Relaxed structures: NaBaAgHfS4

The Na and Ag atoms of NaBaAgHfS4 were arranged in different patterns on the sites that they share. All patterns used one cell of 16 atoms with 4 of these sites, and the atoms and the lattice relaxed.

NaBaAgHfS4 (I-4), relaxed in HSE06 (VASP):
{"group": "I-4", "cell": {"a": 7.085, "c": 8.287}, "sites": [["Ag", "2b", 0, 0, 0.5], ["Ba", "2d", 0, 0.5, 0.75], ["Hf", "2c", 0, 0.5, 0.25], ["Na", "2a", 0, 0, 0], ["S", "8g", 0.1893, 0.7019, 0.4136]]}

NaBaAgHfS4 (I-4), relaxed in PBEsol (GPAW):
{"group": "I-4", "cell": {"a": 7.01, "c": 8.135}, "sites": [["Ag", "2b", 0, 0, 0.5], ["Ba", "2d", 0, 0.5, 0.75], ["Hf", "2c", 0, 0.5, 0.25], ["Na", "2a", 0, 0, 0], ["S", "8g", 0.1896, 0.7066, 0.4167]]}

NaBaAgHfS4 (I-4), relaxed in r2SCAN (VASP):
{"group": "I-4", "cell": {"a": 7.068, "c": 8.27}, "sites": [["Ag", "2b", 0, 0, 0.5], ["Ba", "2d", 0, 0.5, 0.75], ["Hf", "2c", 0, 0.5, 0.25], ["Na", "2a", 0, 0, 0], ["S", "8g", 0.19, 0.7029, 0.4139]]}

NaBaAgHfS4 (P-421m), unstable to distortion according to a learned potential, relaxed in PBEsol (GPAW):
{"group": "P-42_1m", "cell": {"a": 7.002, "c": 8.123}, "sites": [["Ag", "2b", 0, 0, 0.5], ["Ba", "2c", 0, 0.5, 0.7535], ["Hf", "2c", 0, 0.5, 0.2587], ["Na", "2a", 0, 0, 0], ["S", "4e", 0.1932, 0.3068, 0.0867], ["S", "4e", 0.2027, 0.7027, 0.4228]]}

NaBaAgHfS4 (P-421m), unstable to distortion according to a learned potential, relaxed in r2SCAN (VASP):
{"group": "P-42_1m", "cell": {"a": 7.065, "c": 8.263}, "sites": [["Ag", "2b", 0, 0, 0.5], ["Ba", "2c", 0, 0.5, 0.751], ["Hf", "2c", 0, 0.5, 0.2544], ["Na", "2a", 0, 0, 0], ["S", "4e", 0.1933, 0.3067, 0.0879], ["S", "4e", 0.1994, 0.6994, 0.4173]]}

NaBaAgHfS4 (P-42c), relaxed in PBEsol (GPAW):
{"group": "P-42c", "cell": {"a": 6.989, "c": 8.17}, "sites": [["Ag", "2f", 0.5, 0.5, 0], ["Ba", "2b", 0, 0.5, 0.75], ["Hf", "2d", 0, 0.5, 0.25], ["Na", "2e", 0, 0, 0], ["S", "8n", 0.2045, 0.3074, 0.0833]]}

NaBaAgHfS4 (P-42c), relaxed in r2SCAN (VASP):
{"group": "P-42c", "cell": {"a": 7.053, "c": 8.296}, "sites": [["Ag", "2f", 0.5, 0.5, 0], ["Ba", "2b", 0, 0.5, 0.75], ["Hf", "2d", 0, 0.5, 0.25], ["Na", "2e", 0, 0, 0], ["S", "8n", 0.2008, 0.3072, 0.0862]]}
